Relaxed structures: Ru2Cl5Br

Biaxial strain was applied to Ru2Cl5Br in the (001) plane. Positive strain is tensile. Indices refer to the conventional cell of the ordered crystal (Amm2). On the hexagonal axes of the simpler crystal in which Cl and Br aren't told apart, (001) is of the type {11-20}. The atoms and the rest of the lattice relaxed, so that the only stress is the imposed one.

Ru2Cl5Br (Amm2), -3% biaxial strain in the (001) plane, relaxed in PBE+D3(BJ) (VASP):
{"group": "Amm2", "cell": {"a": 5.485, "b": 10.213, "c": 6.325}, "sites": [["Br", "2a", 0, 0, 0.6755], ["Cl", "2b", 0.5, 0, 0.3065], ["Cl", "4d", 0, 0.1603, 0.1537], ["Cl", "4e", 0.5, 0.162, 0.8532], ["Ru", "4c", 0.2507, 0, 0.002]]}

Ru2Cl5Br (Amm2), -1.5% biaxial strain in the (001) plane, relaxed in PBE+D3(BJ) (VASP):
{"group": "Amm2", "cell": {"a": 5.569, "b": 10.371, "c": 6.256}, "sites": [["Br", "2a", 0, 0, 0.6744], ["Cl", "2b", 0.5, 0, 0.3083], ["Cl", "4d", 0, 0.1577, 0.1533], ["Cl", "4e", 0.5, 0.1591, 0.8531], ["Ru", "4c", 0.2508, 0, 0.0022]]}

Ru2Cl5Br (Amm2), +1.5% biaxial strain in the (001) plane, relaxed in PBE+D3(BJ) (VASP):
{"group": "Amm2", "cell": {"a": 5.739, "b": 10.687, "c": 6.147}, "sites": [["Br", "2a", 0, 0, 0.3267], ["Cl", "2b", 0.5, 0, 0.6895], ["Cl", "4d", 0, 0.1524, 0.8477], ["Cl", "4e", 0.5, 0.1534, 0.1465], ["Ru", "4c", 0.2512, 0, 0.9977]]}

Ru2Cl5Br (Amm2), +3% biaxial strain in the (001) plane, relaxed in PBE+D3(BJ) (VASP):
{"group": "Amm2", "cell": {"a": 5.824, "b": 10.845, "c": 6.103}, "sites": [["Br", "2a", 0, 0, 0.3268], ["Cl", "2b", 0.5, 0, 0.689], ["Cl", "4d", 0, 0.1496, 0.8483], ["Cl", "4e", 0.5, 0.1505, 0.1461], ["Ru", "4c", 0.2513, 0, 0.9976]]}

Ru2Cl5Br (Amm2), +3% biaxial strain in the (001) plane, other dimensions held, relaxed in PBE+D3(BJ) (VASP):
{"group": "Amm2", "cell": {"a": 5.824, "b": 10.845, "c": 6.198}, "sites": [["Br", "2a", 0, 0, 0.3227], ["Cl", "2b", 0.5, 0, 0.6935], ["Cl", "4d", 0, 0.1493, 0.8497], ["Cl", "4e", 0.5, 0.1503, 0.1446], ["Ru", "4c", 0.2513, 0, 0.9977]]}
